Relaxed structures: HfPdCu

In HfPdCu, a fraction x of the Pd atoms was replaced by Ag. Every composition used one cell of 12 atoms with 4 of these sites, and the atoms and the lattice relaxed.

HfPdCu (P4/mmm), relaxed in PBEsol (our DFT code):
{"group": "P4/mmm", "cell": {"a": 3.346, "c": 8.36}, "sites": [["Cu", "2h", 0.5, 0.5, 0.1622], ["Hf", "1a", 0, 0, 0], ["Hf", "1d", 0.5, 0.5, 0.5], ["Pd", "2g", 0, 0, 0.3254]]}

HfPdCu (P4/mmm), relaxed in optPBE-vdW (VASP):
{"group": "P4/mmm", "cell": {"a": 3.401, "c": 8.478}, "sites": [["Cu", "2h", 0.5, 0.5, 0.1612], ["Hf", "1a", 0, 0, 0], ["Hf", "1d", 0.5, 0.5, 0.5], ["Pd", "2g", 0, 0, 0.3266]]}

HfPdCu (P4/mmm), relaxed in HSE06 (our DFT code):
{"group": "P4/mmm", "cell": {"a": 3.382, "c": 8.433}, "sites": [["Cu", "2g", 0, 0, 0.1627], ["Hf", "1b", 0, 0, 0.5], ["Hf", "1c", 0.5, 0.5, 0], ["Pd", "2h", 0.5, 0.5, 0.3257]]}

HfPdCu (P4/mmm), relaxed in WC (SIESTA):
{"group": "P4/mmm", "cell": {"a": 3.339, "c": 8.357}, "sites": [["Cu", "2g", 0, 0, 0.1611], ["Hf", "1b", 0, 0, 0.5], ["Hf", "1c", 0.5, 0.5, 0], ["Pd", "2h", 0.5, 0.5, 0.3254]]}

Hf4AgPd3Cu4 (I4mm), relaxed in r2SCAN (our DFT code):
{"group": "I4mm", "cell": {"a": 4.779, "c": 16.896}, "sites": [["Ag", "2a", 0, 0, 0.1594], ["Cu", "4b", 0, 0.5, 0.0805], ["Cu", "4b", 0, 0.5, 0.4191], ["Hf", "2a", 0, 0, 0.5007], ["Hf", "2a", 0, 0, 0.9968], ["Hf", "4b", 0, 0.5, 0.2528], ["Pd", "2a", 0, 0, 0.3358], ["Pd", "2a", 0, 0, 0.6646], ["Pd", "2a", 0, 0, 0.8379]]}

Hf4AgPd3Cu4 (I4mm), relaxed in HSE06 (our DFT code):
{"group": "I4mm", "cell": {"a": 4.804, "c": 16.943}, "sites": [["Ag", "2a", 0, 0, 0.1596], ["Cu", "4b", 0, 0.5, 0.081], ["Cu", "4b", 0, 0.5, 0.4187], ["Hf", "2a", 0, 0, 0.5008], ["Hf", "2a", 0, 0, 0.9964], ["Hf", "4b", 0, 0.5, 0.253], ["Pd", "2a", 0, 0, 0.3355], ["Pd", "2a", 0, 0, 0.6648], ["Pd", "2a", 0, 0, 0.8375]]}

Hf2AgPdCu2 (I4/mmm), relaxed in optPBE-vdW (VASP):
{"group": "I4/mmm", "cell": {"a": 4.839, "c": 17.163}, "sites": [["Ag", "4e", 0, 0, 0.1597], ["Cu", "8g", 0, 0.5, 0.0812], ["Hf", "2a", 0, 0, 0], ["Hf", "2b", 0, 0, 0.5], ["Hf", "4d", 0, 0.5, 0.25], ["Pd", "4e", 0, 0, 0.3335]]}

Hf2AgPdCu2 (I4/mmm), relaxed in r2SCAN (our DFT code):
{"group": "I4/mmm", "cell": {"a": 4.79, "c": 17.01}, "sites": [["Ag", "4e", 0, 0, 0.1592], ["Cu", "8g", 0, 0.5, 0.0813], ["Hf", "2a", 0, 0, 0], ["Hf", "2b", 0, 0, 0.5], ["Hf", "4d", 0, 0.5, 0.25], ["Pd", "4e", 0, 0, 0.3342]]}

Hf2AgPdCu2 (I4/mmm), relaxed in HSE06 (our DFT code):
{"group": "I4/mmm", "cell": {"a": 4.817, "c": 17.062}, "sites": [["Ag", "4e", 0, 0, 0.1595], ["Cu", "8g", 0, 0.5, 0.0818], ["Hf", "2a", 0, 0, 0], ["Hf", "2b", 0, 0, 0.5], ["Hf", "4d", 0, 0.5, 0.25], ["Pd", "4e", 0, 0, 0.3337]]}

Hf2AgPdCu2 (I4/mmm), relaxed in WC (SIESTA):
{"group": "I4/mmm", "cell": {"a": 4.741, "c": 16.914}, "sites": [["Ag", "4e", 0, 0, 0.1591], ["Cu", "8g", 0, 0.5, 0.0813], ["Hf", "2a", 0, 0, 0], ["Hf", "2b", 0, 0, 0.5], ["Hf", "4d", 0, 0.5, 0.25], ["Pd", "4e", 0, 0, 0.3346]]}

Hf4Ag3PdCu4 (I4mm), relaxed in r2SCAN (our DFT code):
{"group": "I4mm", "cell": {"a": 4.796, "c": 17.176}, "sites": [["Ag", "2a", 0, 0, 0.1605], ["Ag", "2a", 0, 0, 0.6595], ["Ag", "2a", 0, 0, 0.842], ["Cu", "4b", 0, 0.5, 0.0815], ["Cu", "4b", 0, 0.5, 0.4182], ["Hf", "2a", 0, 0, 0.0009], ["Hf", "2a", 0, 0, 0.4965], ["Hf", "4b", 0, 0.5, 0.2528], ["Pd", "2a", 0, 0, 0.3355]]}

Hf4Ag3PdCu4 (I4mm), relaxed in HSE06 (our DFT code):
{"group": "I4mm", "cell": {"a": 4.83, "c": 17.206}, "sites": [["Ag", "2a", 0, 0, 0.1613], ["Ag", "2a", 0, 0, 0.6604], ["Ag", "2a", 0, 0, 0.8413], ["Cu", "4b", 0, 0.5, 0.0827], ["Cu", "4b", 0, 0.5, 0.4171], ["Hf", "2a", 0, 0, 0.001], ["Hf", "2a", 0, 0, 0.4963], ["Hf", "4b", 0, 0.5, 0.2531], ["Pd", "2a", 0, 0, 0.3338]]}

HfAgCu (P4/mmm), relaxed in PBEsol (our DFT code):
{"group": "P4/mmm", "cell": {"a": 3.352, "c": 8.704}, "sites": [["Ag", "2g", 0, 0, 0.3162], ["Cu", "2h", 0.5, 0.5, 0.1636], ["Hf", "1a", 0, 0, 0], ["Hf", "1d", 0.5, 0.5, 0.5]]}

HfAgCu (P4/mmm), relaxed in optPBE-vdW (VASP):
{"group": "P4/mmm", "cell": {"a": 3.409, "c": 8.862}, "sites": [["Ag", "2g", 0, 0, 0.3171], ["Cu", "2h", 0.5, 0.5, 0.1623], ["Hf", "1a", 0, 0, 0], ["Hf", "1d", 0.5, 0.5, 0.5]]}

HfAgCu (P4/mmm), relaxed in r2SCAN (our DFT code):
{"group": "P4/mmm", "cell": {"a": 3.371, "c": 8.788}, "sites": [["Ag", "2g", 0, 0, 0.3156], ["Cu", "2h", 0.5, 0.5, 0.1629], ["Hf", "1a", 0, 0, 0], ["Hf", "1d", 0.5, 0.5, 0.5]]}

HfAgCu (P4/mmm), relaxed in HSE06 (our DFT code):
{"group": "P4/mmm", "cell": {"a": 3.403, "c": 8.773}, "sites": [["Ag", "2g", 0, 0, 0.3174], ["Cu", "2h", 0.5, 0.5, 0.165], ["Hf", "1a", 0, 0, 0], ["Hf", "1d", 0.5, 0.5, 0.5]]}

HfAgCu (P4/mmm), relaxed in WC (SIESTA):
{"group": "P4/mmm", "cell": {"a": 3.332, "c": 8.743}, "sites": [["Ag", "2h", 0.5, 0.5, 0.3154], ["Cu", "2g", 0, 0, 0.1624], ["Hf", "1b", 0, 0, 0.5], ["Hf", "1c", 0.5, 0.5, 0]]}
